Crystal record: K2V2OF10 (P2/c)

The starting structure is that of Cs2Sb2OF10 (P2/c), with Sb replaced by V, and Cs replaced by K.

VASP relaxed the atoms and the lattice in PBE+U, with PBE PAW potentials (O, F, K_sv, V_pv), a 520 eV cutoff, Gaussian smearing of 0.05 eV, U = 3.25 eV on V d and 4×4×2 k-points along the computed cell's own vectors. r2SCAN was run once at that geometry, with no U, from the same starting spins. The spins are collinear and spin–orbit coupling is left out, so no moment has an orbital part. An atom's moment is the part within a sphere round it, so the atoms' moments needn't add up to the cell's.

Computing times, on virtual CPUs of a shared server
Method | k-points | Work | Runs | Total CPU time
PBE+U (VASP) | 4×4×2 | 1 cell of 30 atoms, relaxed | 4 | 6.6 h
r2SCAN (VASP) | 4×4×2 | 1 cell of 30 atoms, fixed geometry | 1 | 4 h
A total includes any relaxation, mostly from another method's geometry, and further runs for band edges, spin states, other properties or references, whose cells and meshes can differ.

A machine-learned potential finds that the relaxed structure, once disturbed, distorts and gains about 8 meV per atom or more. The atoms moved far, or the cell changed much in shape, as it relaxed. So its bonds may not be those of the starting structure. The PBE+U formation energy is against the pure elements, each relaxed by the same method but with no U on V. It includes the fitted corrections of Wang et al. (2021) that the Materials Project uses: −0.687 eV for each O, −0.462 eV for each F and −1.700 eV for each V. In a test on known compounds, such values lay typically 0.05 eV per atom from measured enthalpies, and over 0.18 in one case of ten. It doesn't show whether the crystal is stable against other compounds.

Net spin moment of the 30-atom cell: PBE+U gives 0.00 μB, r2SCAN gives 0.00 μB
Formation energy: PBE+U gives −2.959 eV/atom
Volume: PBE+U gives 16.68 Å³ per atom

In PBE+U the state given has no atom with a moment of 0.1 μB or more, and a gap at the computed k-points. Its spins started with sizes of 3 μB on V. The crystal was first relaxed from a start with parallel spins, and two other patterns of signs were then tried at that geometry. Both ended with much the same moments as the first. An order that wasn't tried may lie lower. The relaxation kept the symmetry of the atoms and their starting spins. Any distortions of under 0.02 Å were then averaged out.

The crystal is monoclinic (P2/c). Its 30-atom cell in POSCAR format:
K2V2OF10
1.0
6.8433 0 -0.2684
0 5.3863 0
-2.8572 0 13.6865
O F K V
2 20 4 4
Direct
0.5 0.9851 0.25
0.5 0.0149 0.75
0.1233 0.867 0.6792
0.4462 0.6683 0.1049
0.2071 0.3253 0.7274
0.9191 0.7797 0.4511
0.5538 0.3317 0.8951
0.0809 0.2203 0.5489
0.7929 0.3253 0.7726
0.1233 0.133 0.1792
0.7929 0.6747 0.2726
0.5538 0.6683 0.3951
0.9191 0.2203 0.9511
0.6405 0.1232 0.4363
0.8767 0.133 0.3208
0.3595 0.8768 0.5637
0.2071 0.6747 0.2274
0.8767 0.867 0.8208
0.0809 0.7797 0.0489
0.6405 0.8768 0.9363
0.4462 0.3317 0.6049
0.3595 0.1232 0.0637
0.8033 0.4614 0.0993
0.8033 0.5386 0.5993
0.1967 0.5386 0.9007
0.1967 0.4614 0.4007
0.7088 0.0978 0.852
0.7088 0.9022 0.352
0.2912 0.0978 0.648
0.2912 0.9022 0.148

Spin moments in μB, in the same order of atoms:
PBE+U: 0.00 0.00 0.00 0.00 0.00 0.00 0.00 0.00 0.00 0.00 0.00 0.00 0.00 0.00 0.00 0.00 0.00 0.00 0.00 0.00 0.00 0.00 0.00 0.00 0.00 0.00 0.00 0.00 0.00 0.00
r2SCAN: 0.00 0.00 0.00 0.00 0.00 0.00 0.00 0.00 0.00 0.00 0.00 0.00 0.00 0.00 0.00 0.00 0.00 0.00 0.00 0.00 0.00 0.00 0.00 0.00 0.00 0.00 0.00 0.00 0.00 0.00